Relaxed structures: GaB4P4Sb

In GaB4P4Sb, every Ga atom was replaced by Al or In. Each began in the structure of GaB4P4Sb, and the atoms and the lattice relaxed within its symmetry.

GaB4P4Sb (I-4), relaxed in LDA (ABINIT):
{"group": "I-4", "cell": {"a": 7.559, "c": 4.822}, "sites": [["B", "8g", 0.1087, 0.7101, 0.0333], ["Ga", "2b", 0, 0, 0.5], ["P", "8g", 0.111, 0.2134, 0.2135], ["Sb", "2d", 0, 0.5, 0.75]]}

GaB4P4Sb (I-4), relaxed in rSCAN (GPAW):
{"group": "I-4", "cell": {"a": 7.652, "c": 4.881}, "sites": [["B", "8g", 0.1084, 0.7095, 0.0324], ["Ga", "2b", 0, 0, 0.5], ["P", "8g", 0.1112, 0.214, 0.2129], ["Sb", "2d", 0, 0.5, 0.75]]}

GaB4P4Sb (I-4), relaxed in MS0 (VASP):
{"group": "I-4", "cell": {"a": 7.635, "c": 4.866}, "sites": [["B", "8g", 0.1089, 0.7112, 0.035], ["Ga", "2b", 0, 0, 0.5], ["P", "8g", 0.1106, 0.2125, 0.2145], ["Sb", "2d", 0, 0.5, 0.75]]}

GaB4P4Sb (I-4), relaxed in AM05 (SIESTA):
{"group": "I-4", "cell": {"a": 7.663, "c": 4.888}, "sites": [["B", "8g", 0.1084, 0.7097, 0.0325], ["Ga", "2b", 0, 0, 0.5], ["P", "8g", 0.1109, 0.2134, 0.2138], ["Sb", "2d", 0, 0.5, 0.75]]}

AlB4P4Sb (I-4), relaxed in LDA (ABINIT):
{"group": "I-4", "cell": {"a": 7.577, "c": 4.843}, "sites": [["Al", "2b", 0, 0, 0.5], ["B", "8g", 0.109, 0.7097, 0.0341], ["P", "8g", 0.1119, 0.2141, 0.2113], ["Sb", "2d", 0, 0.5, 0.75]]}

AlB4P4Sb (I-4), relaxed in MS0 (VASP):
{"group": "I-4", "cell": {"a": 7.655, "c": 4.89}, "sites": [["Al", "2b", 0, 0, 0.5], ["B", "8g", 0.1091, 0.7106, 0.0357], ["P", "8g", 0.1116, 0.2132, 0.2124], ["Sb", "2d", 0, 0.5, 0.75]]}

InB4P4Sb (I-4), relaxed in LDA (ABINIT):
{"group": "I-4", "cell": {"a": 7.665, "c": 4.928}, "sites": [["B", "8g", 0.1092, 0.7069, 0.0348], ["In", "2b", 0, 0, 0.5], ["P", "8g", 0.1155, 0.2225, 0.1972], ["Sb", "2d", 0, 0.5, 0.75]]}

InB4P4Sb (I-4), relaxed in rSCAN (GPAW):
{"group": "I-4", "cell": {"a": 7.757, "c": 4.981}, "sites": [["B", "8g", 0.1089, 0.7066, 0.0338], ["In", "2b", 0, 0, 0.5], ["P", "8g", 0.1151, 0.2219, 0.1986], ["Sb", "2d", 0, 0.5, 0.75]]}

InB4P4Sb (I-4), relaxed in MS0 (VASP):
{"group": "I-4", "cell": {"a": 7.748, "c": 4.985}, "sites": [["B", "8g", 0.1093, 0.7078, 0.0368], ["In", "2b", 0, 0, 0.5], ["P", "8g", 0.1153, 0.2217, 0.1976], ["Sb", "2d", 0, 0.5, 0.75]]}

InB4P4Sb (I-4), relaxed in AM05 (SIESTA):
{"group": "I-4", "cell": {"a": 7.772, "c": 4.994}, "sites": [["B", "8g", 0.109, 0.7065, 0.0339], ["In", "2b", 0, 0, 0.5], ["P", "8g", 0.1153, 0.2224, 0.1977], ["Sb", "2d", 0, 0.5, 0.75]]}

InB4P4Sb (I-4), held on the lattice of GaB4P4Sb, relaxed in LDA (ABINIT):
{"group": "I-4", "cell": {"a": 7.559, "c": 4.822}, "sites": [["B", "8g", 0.1093, 0.7069, 0.035], ["In", "2b", 0, 0, 0.5], ["P", "8g", 0.116, 0.223, 0.1961], ["Sb", "2d", 0, 0.5, 0.75]]}

InB4P4Sb (I-4), held on the lattice of GaB4P4Sb, relaxed in MS0 (VASP):
{"group": "I-4", "cell": {"a": 7.635, "c": 4.866}, "sites": [["B", "8g", 0.1094, 0.7078, 0.0373], ["In", "2b", 0, 0, 0.5], ["P", "8g", 0.1158, 0.2222, 0.1963], ["Sb", "2d", 0, 0.5, 0.75]]}
